ZrTiNi2Au2Al2 (P3m1)

This crystal was derived from ZrNiAuAl (P-3m1) by making a 1 + 1 superlattice of Zr and Hf (0001) planes, then replacing Hf by Ti.

We optimised the atoms and lattice with plane-wave r2SCAN in VASP, keeping the symmetry. For comparison we relaxed it with the machine-learned potential PET-OMat-S, MS-PBEl (VASP) and LDA (Quantum ESPRESSO).

Computing times, on virtual CPUs of a shared Intel Xeon server
Method | k-points | One run
r2SCAN (VASP) | 11×11×5 | not given
LDA (Quantum ESPRESSO) | 11×11×5 | 5.4 min on 8 CPUs
MS-PBEl (VASP) | 11×11×5 | not given
PET-OMat-S | n/a | under 1 s on 1 CPU
One run is the wall time to compute the 8-atom cell from scratch, at fixed geometry with those k-points, plus any analysis of its bands, orbitals and charges, which differs between methods.

The properties listed below are for a state with no moment on Ni. Optical values are for the mean permittivity over polarisations, from direct transitions, broadened by 0.1 eV or more, and lack excitons, local fields and phonons. They have a k-mesh of their own (16×16×8), which can leave them a few per cent off. Free electrons have Gaussian fillings of 0.2 eV here, and an assumed damping of 0.1 eV. In tests on known metals, the reflectance of orange or red light was typically 5 points off, but up to 30 in coloured ones such as copper and gold. In tests on known crystals, the index and extinction at 193 nm were typically 0.1 off, and at times 0.6. MS-PBEl is a meta-GGA “made simple”, meant for molecules on metals. The density of states is a broadened average over interpolated bands, and can be 20% or more from the value at the Fermi level itself.

The crystal is trigonal (P3m1). Its primitive cell in POSCAR format:
ZrTiNi2Au2Al2
1.0
4.2202 0 0
-2.1101 3.6548 0
0 0 8.2092
Al Ni Ti Zr Au
2 2 1 1 2
Direct
0 0 0.0186
0 0 0.4768
0.3333 0.6667 0.9318
0.6667 0.3333 0.0805
0.3333 0.6667 0.225
0.6667 0.3333 0.7751
0.3333 0.6667 0.5967
0.6667 0.3333 0.3955

Property | Method and value
Formation energy (eV/atom) | r2SCAN gives −0.585, PET-OMat-S gives −0.558, MS-PBEl gives −0.643, LDA gives −0.599
Volume per atom (Å³) | r2SCAN gives 15.83, PET-OMat-S gives 16.15, MS-PBEl gives 15.78, LDA gives 15.18
Reflectance at 589 nm (%) | r2SCAN gives 50.9
Refractive index at 589 nm | r2SCAN gives 3.97
Extinction coefficient at 193 nm | r2SCAN gives 2.18
Bulk modulus (GPa) | PET-OMat-S gives 138
Density of states at E_F (states/eV per atom) | r2SCAN gives 0.48, MS-PBEl gives 0.50, LDA gives 0.51

It has no band gap in r2SCAN, and the states at the Fermi level are mainly Ti d and Ni d.

At 0 K, PET-OMat-S finds no imaginary vibration in a supercell of 32 atoms.